Relaxed structures: HfSnO4

In HfSnO4, every Hf atom was replaced by Si or Zr. Each began in the structure of HfSnO4, and the atoms and the lattice relaxed within its symmetry.

ZrSnO4 (Pmn21), relaxed in PBE (VASP):
{"group": "Pmn2_1", "cell": {"a": 3.252, "b": 9.744, "c": 4.874}, "sites": [["O", "2a", 0, 0.0258, 0.6934], ["O", "2a", 0, 0.2204, 0.3083], ["O", "2a", 0, 0.5302, 0.6931], ["O", "2a", 0, 0.7239, 0.3028], ["Sn", "2a", 0, 0.877, 0.0024], ["Zr", "2a", 0, 0.3735, 0]]}
